LiMn3O6 (Cm)

The starting structure is Materials Project mp-1003637.

Method
VASP relaxed the atoms and the lattice in PBE+U, with PBE PAW potentials (Li_sv, O, Mn_pv), a 520 eV cutoff, Gaussian smearing of 0.05 eV, U = 3.9 eV on Mn d and 8×5×8 k-points along the computed cell's own vectors. r2SCAN was run once at that geometry, with no U, from the same starting spins. The spins are collinear and spin–orbit coupling is left out, so no moment has an orbital part. An atom's moment is the part within a sphere round it, so the atoms' moments needn't add up to the cell's. In a test, such moments on V to Ni lay typically 0.2 to 0.4 μB from measured ordered moments. In a test, a search of spin orders like the one below ended with antiparallel spins for three in four known antiferromagnets, and with parallel ones for seven in eight ferromagnets.

Computing times, on virtual CPUs of a shared server
Method | k-points | Work | Runs | Total CPU time
PBE+U (VASP) | 8×5×8 | 1 cell of 10 atoms, relaxed | 7 | 1.8 h
r2SCAN (VASP) | 8×5×8 | 1 cell of 10 atoms, fixed geometry | 1 | 21 min
A total includes any relaxation, mostly from another method's geometry, and further runs for band edges, spin states, other properties or references, whose cells and meshes can differ.

The PBE+U formation energy is against the pure elements, each relaxed by the same method but with no U on Mn. It includes the fitted corrections of Wang et al. (2021) that the Materials Project uses: −0.687 eV for each O and −1.668 eV for each Mn. In a test on known compounds, such values lay typically 0.05 eV per atom from measured enthalpies, and over 0.18 in one case of ten. It doesn't show whether the crystal is stable against other compounds.

Results
Net spin moment of the 10-atom cell: PBE+U gives 10.00 μB, r2SCAN gives 10.00 μB
Formation energy: PBE+U gives −1.978 eV/atom
Volume: PBE+U gives 10.12 Å³ per atom

In PBE+U the state given has parallel spins, and a gap at the computed k-points. Its spins started with sizes of 5 μB on Mn. The crystal was first relaxed from a start with parallel spins, and two other patterns of signs were then tried at that geometry. The first state is the one given. The nearest other had antiparallel spins that cancel, and lay 32 meV per atom of Mn above it. An order that wasn't tried may lie lower. The relaxation kept the symmetry of the atoms and their starting spins. Any distortions of under 0.02 Å were then averaged out.

Structure
The crystal is monoclinic, Cm (No. 8), with a = 13.909 Å, b = 2.905 Å, c = 5.010 Å, β = 90.4°. These and the sites are of the conventional cell, and the computed one has 10 atoms.

Element | Site | Position | Spin moment in PBE+U (μB) | Spin moment in r2SCAN (μB)
Li | 2a | 0.7961, 0, 0.9286 | 0.00 | 0.00
O | 2a | 0.5752, 0, 0.8452 | −0.09 | −0.01
O | 2a | 0.4213, 0, 0.1350 | −0.08 | −0.01
O | 2a | 0.0937, 0, 0.3613 | −0.08 | 0.03
O | 2a | 0.8993, 0, 0.6392 | −0.06 | 0.04
O | 2a | 0.2345, 0, 0.7036 | −0.10 | −0.02
O | 2a | 0.7656, 0, 0.2910 | −0.10 | −0.02
Mn | 2a | 0.0030, 0, 0.9977 | 3.84 | 3.68
Mn | 2a | 0.3416, 0, 0.4514 | 3.24 | 3.02
Mn | 2a | 0.6542, 0, 0.5335 | 3.26 | 3.04